Crystal record: PrMn6Ge4Si2 (P6/mmm)

The starting structure is that of LuMn6Ge6 (P6/mmm), with Lu replaced by Pr, and the Ge on one of its sites replaced by Si.

Method
VASP relaxed the atoms and the lattice in PBE, with PBE PAW potentials (Si, Mn_pv, Ge_d, Pr_3), a 520 eV cutoff, Gaussian smearing of 0.1 eV and 6×6×3 k-points along the computed cell's own vectors. The spins are collinear and spin–orbit coupling is left out, so no moment has an orbital part. An atom's moment is the part within a sphere round it, so the atoms' moments needn't add up to the cell's. In a test, such moments on V to Ni lay typically 0.2 to 0.4 μB from measured ordered moments. In a test, a search of spin orders like the one below ended with antiparallel spins for three in four known antiferromagnets, and with parallel ones for seven in eight ferromagnets.

Computing times, on virtual CPUs of a shared server
Method | k-points | Work | Runs | Total CPU time
PBE (VASP) | 6×6×3 | 1 cell of 13 atoms, relaxed | 5 | 2.5 h
A total includes any relaxation, mostly from another method's geometry, and further runs for band edges, spin states, other properties or references, whose cells and meshes can differ.

The 4f electrons of Pr are frozen in the core, as in Pr³⁺, so no computed moment includes theirs. By Hund's rules the free ion has 3.2 μB, from spin and orbit together, and a crystal's field can lower that. The PBE formation energy is against the pure elements, each relaxed by the same method, and has no fitted corrections. In a test on known compounds, such values lay typically 0.05 eV per atom from measured enthalpies, and over 0.18 in one case of ten. It doesn't show whether the crystal is stable against other compounds.

Structure
The crystal is hexagonal, P6/mmm (No. 191), with a = 5.179 Å, c = 8.179 Å. These and the sites are of the conventional cell, and the computed one has 13 atoms.

Element | Site | Position | Spin moment in PBE, without the 4f electrons of Pr (μB)
Si | 2e | 0, 0, 0.1490 | −0.08
Mn | 6i | 0, 1/2, 0.2460 | 2.12
Ge | 2d | 1/3, 2/3, 1/2 | −0.12
Ge | 2c | 1/3, 2/3, 0 | −0.11
Pr | 1b | 0, 0, 1/2 | −0.17

Results
Property | Method and value
Net spin moment of the 13-atom cell, without the 4f electrons of Pr | PBE gives 11.82 μB
Formation energy | PBE gives −0.267 eV/atom
Volume | PBE gives 14.62 Å³ per atom

In PBE the state given has parallel spins, and no gap or one of under 0.1 eV. Its spins started with sizes of 4 μB on Mn. The crystal was first relaxed from a start with parallel spins, and two other patterns of signs were then tried at that geometry. The first state is the one given. The nearest other had antiparallel spins that cancel, and lay 3 meV per atom of Mn above it. So small a difference leaves the true order open. The relaxation kept the symmetry of the atoms and their starting spins. Any distortions of under 0.02 Å were then averaged out.